Relaxed structures: BaTiO3

The amount of Cl in strained BaTiO3 was varied, by putting it in place of one O atom (next to 1 Ti) in cells of 30, 20 and 10 atoms. In each cell the atoms and the lattice normal to the strained plane relaxed.

Cl substituting for O (next to 1 Ti) in BaTiO3 (Amm2), under +0.5% of biaxial strain in the (001) plane, 5.56% Cl, relaxed in PBE (VASP):
30
Lattice="-4.002 0.064 -5.9154 -4.002 -0.064 5.9154 0 8.7867 -3.053" pbc="T T T"
O -4.013 2.963 -6.018
Ba -3.911 5.836 -5.968
Ti -2.001 8.804 -5.909
Cl -6.003 7.336 -4.565
O -2.001 7.399 -4.595
O -4.007 0.068 -3.097
Ba -3.94 2.965 -2.979
O -3.996 5.772 -3.001
Ti -2.001 5.906 -2.877
Ti -6.003 5.707 -2.757
O -6.003 1.488 -1.67
O -2.001 7.324 -1.691
O -2.001 1.422 -1.613
O -6.003 7.165 -1.582
O -6.003 4.338 -1.525
O -2.001 4.447 -1.506
O -3.991 2.899 -0.102
Ba -4.093 5.772 -0.052
Ba -3.959 0.08 0.025
Ba -0.043 0.08 0.025
Ti -2.001 3.073 -0.008
Ti -6.003 2.889 0.076
O -6.003 1.458 1.33
O -2.001 1.507 1.376
O -6.003 4.285 1.353
O -2.001 4.291 1.399
O -3.997 0.004 2.818
Ti -2.001 0.284 2.775
Ba -4.064 2.901 2.936
O -4.008 5.708 2.914

Cl substituting for O (next to 1 Ti) in BaTiO3 (Amm2), under +0.5% of biaxial strain in the (001) plane, 8.33% Cl, relaxed in PBE (VASP):
20
Lattice="-4.002 -5.837 0.2079 -4.002 5.837 -0.2079 -4.002 0.21 -6.0074" pbc="T T T"
O -7.99 3.071 -6.106
O -8.018 -2.766 -5.898
Ba -7.956 0.214 -5.936
Ba -4.05 0.214 -5.936
Ti -6.003 3.007 -5.922
Ti -6.003 -2.799 -5.803
O -10.005 1.717 -4.71
O -6.003 4.45 -4.669
O -6.003 -1.258 -4.559
O -6.003 1.625 -4.589
Ti -6.003 0.307 -3.19
O -8.006 0.158 -3.118
O -4 0.158 -3.118
Ba -7.96 2.978 -3.14
Ba -4.046 2.978 -3.14
Ti -2.001 0.04 -2.856
O -6.003 4.528 -1.794
O -6.003 1.567 -1.687
O -2.001 1.457 -1.554
Cl -6.003 -1.387 -1.48

Cl substituting for O (next to 1 Ti) in BaTiO3 (Amm2), under +0.5% of biaxial strain in the (001) plane, 16.7% Cl, relaxed in PBE (VASP):
10
Lattice="-4.002 -2.8389 -3.0442 -4.002 2.8389 3.0442 -4.002 2.9981 -3.1852" pbc="T T T"
Ba -7.995 0.172 -6.207
Ti -6.003 0.302 -3.257
Ba -8.013 3.01 -3.162
O -6.003 1.474 -1.766
Cl -6.003 -1.403 -1.528
O -7.986 2.879 -0.144
O -4.019 2.879 -0.144
Ti -6.003 2.832 0.174
O -6.003 4.275 1.405
O -6.003 1.418 1.498
